Computed properties of SrAl2TiO6 (C2/c)

The starting structure is a calculated one from the Alexandria database (agm004974853).

Method
Structure relaxed by PBEsol in the program VASP. Also run on that structure: the hybrid HSE06 (VASP). Relaxed separately: the machine-learned potential MACE-MPA-0.

Computing times, on virtual CPUs of a shared Intel Xeon server
Method | k-points | One run
PBEsol (VASP) | 3×3×4 | 4.9 min on 1 CPU
TM (VASP) | 3×3×4 | 5.5 min on 2 CPUs
HSE06 (VASP) | 2×2×3 | 6.1 min on 16 CPUs
MACE-MPA-0 | n/a | under 1 s on 1 CPU
One run is the wall time to compute the 20-atom cell from scratch, at fixed geometry with those k-points, plus any analysis of its bands, orbitals and charges, which differs between methods. Semilocal runs correct the energies, forces and stresses of HSE06 (VASP) for a coarse k-mesh, and a single run's time leaves them out.

The HSE06 k-mesh is coarse, which can put its gap about 0.05 eV off.

Structure
data_SrAl2TiO6
_symmetry_space_group_name_H-M 'C2/c'
_symmetry_Int_Tables_number 15
_cell_length_a 8.661
_cell_length_b 11.03
_cell_length_c 6.126
_cell_angle_alpha 90
_cell_angle_beta 115.72
_cell_angle_gamma 90
loop_
_atom_site_label
_atom_site_fract_x
_atom_site_fract_y
_atom_site_fract_z
O1 0.0913 0.7263 0.0436
O2 0.3796 0.0465 0.0432
O3 0.1369 0.0881 0.2004
Al1 0.3736 0.0725 0.3351
Ti1 0 0.1996 0.25
Sr1 0 0.1078 0.75

Sr has 6 O at 2.50 to 2.55 Å; Ti has 4 O at 1.82 Å; Al has 5 O at 1.81 to 1.96 Å.

Stability
At 0 K, PBEsol finds a vibration that is very soft or unstable.

Properties
Property | Method and value
Band gap (eV) | PBEsol gives 4.01, HSE06 gives 5.80
Formation energy (eV/atom) | PBEsol gives −3.108, MACE-MPA-0 gives −3.176
Volume per atom (Å³) | PBEsol gives 13.18, MACE-MPA-0 gives 13.57
Mean static permittivity | PBEsol gives 11.3
Harmonic-mean electron mass (m_e) | PBEsol gives 4.363
Long-wavelength refractive index | PBEsol gives 1.83
Highest TO phonon at Γ (cm⁻¹) | PBEsol gives 849, MACE-MPA-0 gives 804

In PBEsol the gap is indirect; the valence edge is mainly O p; the conduction edge is mainly Ti d. TASK in the program VASP has no result, as it failed a test of convergence.